Computed properties of TiPtCoCu (P21/m)

This crystal was built from TiPtCu2 (P21/m) by replacing 50% of the Cu by Co in an ordered pattern.

How was it computed?
We optimised the atoms and lattice with plane-wave r2SCAN in our DFT code, keeping the symmetry. For comparison we relaxed it with the hybrid HSE06 (our DFT code), PBEsol (our DFT code) and the machine-learned potential PET-OMat-S.

Computing times, on virtual CPUs of a shared AMD EPYC server
Method | k-points | One run
r2SCAN (our DFT code) | 9×9×8 | 2.3 min on 1 CPU
r2SCAN (VASP) | 9×9×8 | not given
PBEsol (our DFT code) | 9×9×8 | 93 s on 1 CPU
SCAN+rVV10 (VASP) | 9×9×8 | not given
r2SCAN (our DFT code, second run) | 9×9×8 | 83 s on 1 CPU
HSE12s (our DFT code) | 7×7×7 | 82 s on 6 CPUs
HSE06 (our DFT code) | 7×7×7 | 48 s on 6 CPUs
PET-OMat-S | n/a | under 1 s on 1 CPU
One run is the wall time to compute the 8-atom cell from scratch, at fixed geometry with those k-points, plus any analysis of its bands, orbitals and charges, which differs between methods.

The properties listed below are for a state with no moment on Co. HSE06 tends to make a metal's bands too wide and its moments too large, so a GGA is often nearer to measurement. The density of states is a broadened average over interpolated bands, and can be 20% or more from the value at the Fermi level itself. A review of the runs doubts the density of states from PBEsol (our DFT code), r2SCAN (our DFT code), r2SCAN (our DFT code, second run) and SCAN+rVV10 (VASP), as the average over energy may be far from the value at the Fermi level itself, and can even change the other way.

Where are the atoms?
Monoclinic, P21/m (No. 11), with a = 4.748 Å, b = 4.284 Å, c = 5.115 Å, β = 90.2°
Ti 2e (0.145, 1/4, 0.748)
Co 2e (0.167, 1/4, 0.278)
Cu 2e (0.652, 1/4, 0.491)
Pt 2e (0.327, 3/4, 0.012)

What does the calculation predict?
Property | Method and value
Formation energy (eV/atom) | r2SCAN gives −0.387, HSE06 gives −0.299, PBEsol gives −0.445, PET-OMat-S gives −0.435
Volume per atom (Å³) | r2SCAN gives 13.00, HSE06 gives 13.15, PBEsol gives 12.81, PET-OMat-S gives 13.32
Bulk modulus (GPa) | PET-OMat-S gives 183
Density of states within 0.4 eV of E_F (states/eV per atom) | r2SCAN gives 0.72, HSE06 gives 0.29, PBEsol gives 0.78

It has no band gap in r2SCAN. It has none in HSE12s or HSE06 either.

What is known of its stability?
At 0 K, PET-OMat-S finds no imaginary vibration in a supercell of 64 atoms.